Relaxed structures: Mg4PdZn

A uniaxial stress strained Mg4PdZn along [010]. Positive strain is tensile. Indices refer to the conventional cell of the ordered crystal (C2/m). On the tetragonal axes of the simpler crystal in which Zn and Pd aren't told apart, [010] is of the type <100>. The atoms and the rest of the lattice relaxed, so that the only stress is the imposed one.

Mg4PdZn (C2/m), -1% uniaxial strain along [010], relaxed in PBE (GPAW):
{"group": "C2/m", "cell": {"a": 10.703, "b": 3.288, "c": 6.684, "beta": 108.35}, "sites": [["Mg", "4i", 0.1473, 0, 0.3326], ["Mg", "4i", 0.1512, 0, 0.8163], ["Pd", "2d", 0, 0.5, 0.5], ["Zn", "2b", 0, 0.5, 0]]}

Mg4PdZn (C2/m), -0.5% uniaxial strain along [010], relaxed in PBE (GPAW):
{"group": "C2/m", "cell": {"a": 10.68, "b": 3.305, "c": 6.677, "beta": 108.37}, "sites": [["Mg", "4i", 0.1474, 0, 0.3327], ["Mg", "4i", 0.1513, 0, 0.8163], ["Pd", "2d", 0, 0.5, 0.5], ["Zn", "2b", 0, 0.5, 0]]}

Mg4PdZn (C2/m), +0.5% uniaxial strain along [010], relaxed in PBE (GPAW):
{"group": "C2/m", "cell": {"a": 10.642, "b": 3.338, "c": 6.655, "beta": 108.38}, "sites": [["Mg", "4i", 0.1476, 0, 0.3329], ["Mg", "4i", 0.1514, 0, 0.8162], ["Pd", "2d", 0, 0.5, 0.5], ["Zn", "2b", 0, 0.5, 0]]}

Mg4PdZn (C2/m), +1% uniaxial strain along [010], relaxed in PBE (GPAW):
{"group": "C2/m", "cell": {"a": 10.616, "b": 3.355, "c": 6.65, "beta": 108.41}, "sites": [["Mg", "4i", 0.1478, 0, 0.3331], ["Mg", "4i", 0.1515, 0, 0.8162], ["Pd", "2d", 0, 0.5, 0.5], ["Zn", "2b", 0, 0.5, 0]]}

Mg4PdZn (C2/m), +1% uniaxial strain along [010], other dimensions held, relaxed in PBE (GPAW):
{"group": "C2/m", "cell": {"a": 10.663, "b": 3.355, "c": 6.665, "beta": 108.37}, "sites": [["Mg", "4i", 0.1474, 0, 0.3331], ["Mg", "4i", 0.1513, 0, 0.8158], ["Pd", "2d", 0, 0.5, 0.5], ["Zn", "2b", 0, 0.5, 0]]}
